Relaxed structures: Zr2TiVS8

In Zr2TiVS8, one S atom in 24 (site 1 of 4) was replaced by Cl, As or Se. All runs used one cell of 36 atoms, in which the atoms and the lattice relaxed.

Zr2TiVS8 (P-3m1), spin-polarized, relaxed in BEEF-vdW (VASP):
{"group": "P-3m1", "cell": {"a": 3.548, "c": 24.802}, "sites": [["S", "2d", "1/3", "2/3", 0.0533], ["S", "2d", "1/3", "2/3", 0.3092], ["S", "2d", "1/3", "2/3", 0.5551], ["S", "2d", "1/3", "2/3", 0.813], ["Ti", "1b", 0, 0, 0.5], ["V", "1a", 0, 0, 0], ["Zr", "2c", 0, 0, 0.2481]]}

Cl substituting for S (site 1 of 4) in Zr2TiVS8 (P-3m1), 1 in 24, spin-polarized, relaxed in r2SCAN+D3(BJ) (VASP) (doubtful: the cells may differ in a second way, such as a distortion that only some of them made, so their differences needn't come from the stated change):
{"group": "P31m", "cell": {"a": 6.12, "c": 22.969}, "sites": [["Cl", "1a", 0, 0, 0.4405], ["S", "1a", 0, 0, 0.1824], ["S", "1a", 0, 0, 0.6864], ["S", "1a", 0, 0, 0.9508], ["S", "2b", "1/3", "2/3", 0.1824], ["S", "2b", "1/3", "2/3", 0.4409], ["S", "2b", "1/3", "2/3", 0.6863], ["S", "2b", "1/3", "2/3", 0.9392], ["S", "3c", 0, 0.6622, 0.057], ["S", "3c", 0, 0.6663, 0.3133], ["S", "3c", 0, 0.6672, 0.8173], ["S", "3c", 0, 0.6755, 0.5594], ["Ti", "3c", 0, 0.363, 0.5023], ["V", "3c", 0, 0.3637, 0.9985], ["Zr", "3c", 0, 0.3332, 0.2476], ["Zr", "3c", 0, 0.3335, 0.752]]}

Cl substituting for S (site 1 of 4) in Zr2TiVS8 (P-3m1), 1 in 24, spin-polarized, relaxed in rev-vdW-DF2 (VASP):
{"group": "P31m", "cell": {"a": 6.079, "c": 22.833}, "sites": [["Cl", "1a", 0, 0, 0.4396], ["S", "1a", 0, 0, 0.1799], ["S", "1a", 0, 0, 0.6856], ["S", "1a", 0, 0, 0.9417], ["S", "2b", "1/3", "2/3", 0.1799], ["S", "2b", "1/3", "2/3", 0.4396], ["S", "2b", "1/3", "2/3", 0.6855], ["S", "2b", "1/3", "2/3", 0.9416], ["S", "3c", 0, 0.6662, 0.3137], ["S", "3c", 0, 0.6667, 0.0576], ["S", "3c", 0, 0.6667, 0.8195], ["S", "3c", 0, 0.6756, 0.5611], ["Ti", "3c", 0, 0.3629, 0.5024], ["V", "3c", 0, 0.3337, 0.9996], ["Zr", "3c", 0, 0.3333, 0.2466], ["Zr", "3c", 0, 0.3334, 0.7527]]}

Cl substituting for S (site 1 of 4) in Zr2TiVS8 (P-3m1), 1 in 24, spin-polarized, relaxed in BEEF-vdW (VASP) (doubtful: the cells may differ in a second way, such as a distortion that only some of them made, so their differences needn't come from the stated change):
{"group": "P31m", "cell": {"a": 6.176, "c": 24.836}, "sites": [["Cl", "1a", 0, 0, 0.4439], ["S", "1a", 0, 0, 0.1878], ["S", "1a", 0, 0, 0.6909], ["S", "1a", 0, 0, 0.9558], ["S", "2b", "1/3", "2/3", 0.1878], ["S", "2b", "1/3", "2/3", 0.445], ["S", "2b", "1/3", "2/3", 0.6909], ["S", "2b", "1/3", "2/3", 0.9424], ["S", "3c", 0, 0.6595, 0.053], ["S", "3c", 0, 0.6666, 0.3091], ["S", "3c", 0, 0.667, 0.8123], ["S", "3c", 0, 0.6762, 0.5554], ["Ti", "3c", 0, 0.3676, 0.5023], ["V", "3c", 0, 0.368, 0.9977], ["Zr", "3c", 0, 0.3333, 0.2483], ["Zr", "3c", 0, 0.3334, 0.7517]]}

As substituting for S (site 1 of 4) in Zr2TiVS8 (P-3m1), 1 in 24, spin-polarized, relaxed in r2SCAN+D3(BJ) (VASP):
{"group": "P31m", "cell": {"a": 6.11, "c": 22.654}, "sites": [["As", "1a", 0, 0, 0.4334], ["S", "1a", 0, 0, 0.183], ["S", "1a", 0, 0, 0.6846], ["S", "1a", 0, 0, 0.9427], ["S", "2b", "1/3", "2/3", 0.1832], ["S", "2b", "1/3", "2/3", 0.4398], ["S", "2b", "1/3", "2/3", 0.6845], ["S", "2b", "1/3", "2/3", 0.9427], ["S", "3c", 0, 0.6666, 0.058], ["S", "3c", 0, 0.6667, 0.8175], ["S", "3c", 0, 0.6686, 0.3163], ["S", "3c", 0, 0.6724, 0.5592], ["Ti", "3c", 0, 0.3381, 0.5003], ["V", "3c", 0, 0.3335, 0.0003], ["Zr", "3c", 0, 0.3333, 0.7511], ["Zr", "3c", 0, 0.3334, 0.2494]]}

As substituting for S (site 1 of 4) in Zr2TiVS8 (P-3m1), 1 in 24, spin-polarized, relaxed in rev-vdW-DF2 (VASP):
{"group": "P31m", "cell": {"a": 6.076, "c": 22.541}, "sites": [["As", "1a", 0, 0, 0.4311], ["S", "1a", 0, 0, 0.1816], ["S", "1a", 0, 0, 0.6834], ["S", "1a", 0, 0, 0.9417], ["S", "2b", "1/3", "2/3", 0.1817], ["S", "2b", "1/3", "2/3", 0.4384], ["S", "2b", "1/3", "2/3", 0.6833], ["S", "2b", "1/3", "2/3", 0.9418], ["S", "3c", 0, 0.6665, 0.0591], ["S", "3c", 0, 0.6666, 0.819], ["S", "3c", 0, 0.6693, 0.3177], ["S", "3c", 0, 0.6719, 0.5602], ["Ti", "3c", 0, 0.3384, 0.5003], ["V", "3c", 0, 0.3332, 0.0004], ["Zr", "3c", 0, 0.3334, 0.7512], ["Zr", "3c", 0, 0.3336, 0.2494]]}

As substituting for S (site 1 of 4) in Zr2TiVS8 (P-3m1), 1 in 24, spin-polarized, relaxed in BEEF-vdW (VASP) (doubtful: the cells may differ in a second way, such as a distortion that only some of them made, so their differences needn't come from the stated change):
{"group": "P31m", "cell": {"a": 6.171, "c": 24.458}, "sites": [["As", "1a", 0, 0, 0.435], ["S", "1a", 0, 0, 0.191], ["S", "1a", 0, 0, 0.6879], ["S", "1a", 0, 0, 0.9569], ["S", "2b", "1/3", "2/3", 0.1911], ["S", "2b", "1/3", "2/3", 0.4416], ["S", "2b", "1/3", "2/3", 0.6878], ["S", "2b", "1/3", "2/3", 0.9433], ["S", "3c", 0, 0.6604, 0.0555], ["S", "3c", 0, 0.667, 0.8112], ["S", "3c", 0, 0.6678, 0.3145], ["S", "3c", 0, 0.674, 0.5527], ["Ti", "3c", 0, 0.34, 0.4984], ["V", "3c", 0, 0.3679, 0.9995], ["Zr", "3c", 0, 0.3333, 0.2526], ["Zr", "3c", 0, 0.3334, 0.7495]]}

Se substituting for S (site 1 of 4) in Zr2TiVS8 (P-3m1), 1 in 24, spin-polarized, relaxed in r2SCAN+D3(BJ) (VASP):
{"group": "P31m", "cell": {"a": 6.108, "c": 22.936}, "sites": [["S", "1a", 0, 0, 0.1808], ["S", "1a", 0, 0, 0.6871], ["S", "1a", 0, 0, 0.9423], ["S", "2b", "1/3", "2/3", 0.1808], ["S", "2b", "1/3", "2/3", 0.4426], ["S", "2b", "1/3", "2/3", 0.6871], ["S", "2b", "1/3", "2/3", 0.9427], ["S", "3c", 0, 0.6663, 0.3123], ["S", "3c", 0, 0.6666, 0.0566], ["S", "3c", 0, 0.6666, 0.8185], ["S", "3c", 0, 0.6702, 0.5608], ["Se", "1a", 0, 0, 0.4355], ["Ti", "3c", 0, 0.3384, 0.5024], ["V", "3c", 0, 0.332, 0.9995], ["Zr", "3c", 0, 0.3333, 0.2465], ["Zr", "3c", 0, 0.3333, 0.7528]]}

Se substituting for S (site 1 of 4) in Zr2TiVS8 (P-3m1), 1 in 24, spin-polarized, relaxed in rev-vdW-DF2 (VASP):
{"group": "P31m", "cell": {"a": 6.079, "c": 22.783}, "sites": [["S", "1a", 0, 0, 0.1794], ["S", "1a", 0, 0, 0.6858], ["S", "1a", 0, 0, 0.9416], ["S", "2b", "1/3", "2/3", 0.1794], ["S", "2b", "1/3", "2/3", 0.4412], ["S", "2b", "1/3", "2/3", 0.6857], ["S", "2b", "1/3", "2/3", 0.9416], ["S", "3c", 0, 0.6663, 0.3136], ["S", "3c", 0, 0.6667, 0.0578], ["S", "3c", 0, 0.6667, 0.8199], ["S", "3c", 0, 0.6702, 0.5619], ["Se", "1a", 0, 0, 0.4339], ["Ti", "3c", 0, 0.3386, 0.5024], ["V", "3c", 0, 0.3333, 0.9997], ["Zr", "3c", 0, 0.3333, 0.2464], ["Zr", "3c", 0, 0.3334, 0.7529]]}

Se substituting for S (site 1 of 4) in Zr2TiVS8 (P-3m1), 1 in 24, spin-polarized, relaxed in BEEF-vdW (VASP) (doubtful: the cells may differ in a second way, such as a distortion that only some of them made, so their differences needn't come from the stated change):
{"group": "P31m", "cell": {"a": 6.176, "c": 24.819}, "sites": [["S", "1a", 0, 0, 0.1865], ["S", "1a", 0, 0, 0.6913], ["S", "1a", 0, 0, 0.9405], ["S", "2b", "1/3", "2/3", 0.1865], ["S", "2b", "1/3", "2/3", 0.4467], ["S", "2b", "1/3", "2/3", 0.6912], ["S", "2b", "1/3", "2/3", 0.951], ["S", "3c", 0, 0.6664, 0.8127], ["S", "3c", 0, 0.6665, 0.3079], ["S", "3c", 0, 0.6708, 0.5561], ["S", "3c", 0, 0.6724, 0.0527], ["Se", "1a", 0, 0, 0.4391], ["Ti", "3c", 0, 0.3387, 0.5023], ["V", "3c", 0, 0.2968, 0.9997], ["Zr", "3c", 0, 0.3333, 0.752], ["Zr", "3c", 0, 0.3333, 0.2472]]}
